Relaxed structures: Hg2SeTe

Films of Hg2SeTe with (11-20) faces were cut to different thicknesses. Each has the bulk's composition, and bare surfaces. Indices refer to the conventional cell of the ordered crystal (R3m). On the cubic axes of the simpler crystal in which Se and Te aren't told apart, (11-20) is of the type {110}. The in-plane lattice was held at the bulk's, and all atoms relaxed.

The (11-20) surface of Hg2SeTe (R3m), 4.5 Å film, relaxed in PBEsol (VASP):
8
Lattice="7.7528 -0.0102 0 -2.582 7.322 0 0 0 15.2379" pbc="T T F"
Te -1.118 6.289 6.143
Se 4.069 2.596 6.389
Hg 3.733 0.128 7.235
Hg 6.242 3.778 7.27
Hg 7.533 0.117 7.968
Hg 2.442 3.789 8.003
Se 2.778 6.257 8.849
Te 0.173 2.628 9.095

The (11-20) surface of Hg2SeTe (R3m), 6.7 Å film, relaxed in PBEsol (VASP):
12
Lattice="7.7528 -0.0102 0 -2.582 7.322 0 0 0 17.4758" pbc="T T F"
Te -1.292 6.452 6.229
Se 3.895 2.686 6.418
Hg 6.176 3.81 6.945
Hg 3.723 0.151 7.054
Te 0.17 2.638 8.738
Hg 2.881 3.501 8.738
Se 2.77 6.255 8.738
Hg -2.383 7.112 8.738
Hg 3.723 0.151 10.421
Hg 6.176 3.81 10.531
Se 3.895 2.686 11.058
Te -1.292 6.452 11.246

The (11-20) surface of Hg2SeTe (R3m), 9.0 Å film, relaxed in PBEsol (VASP):
16
Lattice="7.7528 -0.0102 0 -2.582 7.322 0 0 0 19.7136" pbc="T T F"
Te -1.177 6.362 6.103
Se 3.972 2.644 6.432
Hg 6.2 3.822 7.142
Hg 3.691 0.146 7.221
Hg 5.118 7.262 8.262
Hg 2.646 3.693 8.413
Se 2.715 6.317 8.916
Te 0.104 2.656 8.989
Te -1.187 6.317 10.724
Se 4.006 2.656 10.798
Hg 3.937 0.033 11.3
Hg 6.409 3.601 11.452
Hg 2.4 3.807 12.493
Hg 7.491 0.161 12.572
Se 2.681 6.305 13.281
Te 0.114 2.701 13.611

The (11-20) surface of Hg2SeTe (R3m), 11.2 Å film, relaxed in PBEsol (VASP):
20
Lattice="7.7528 -0.0102 0 -2.582 7.322 0 0 0 21.9515" pbc="T T F"
Te -1.264 6.475 6.153
Se 3.862 2.672 6.464
Hg 6.101 3.879 6.958
Hg 3.686 0.149 7.181
Hg -2.516 7.218 8.534
Te 0.089 2.698 8.731
Hg 2.766 3.582 8.685
Se 2.724 6.296 8.846
Hg 3.976 -0.006 10.976
Se 3.924 2.688 10.976
Hg 6.43 3.591 10.976
Te -1.27 6.405 10.976
Se 2.724 6.296 13.106
Te 0.089 2.698 13.221
Hg 2.766 3.582 13.266
Hg -2.516 7.218 13.418
Hg 3.686 0.149 14.77
Hg 6.101 3.879 14.993
Se 3.862 2.672 15.488
Te -1.264 6.475 15.798
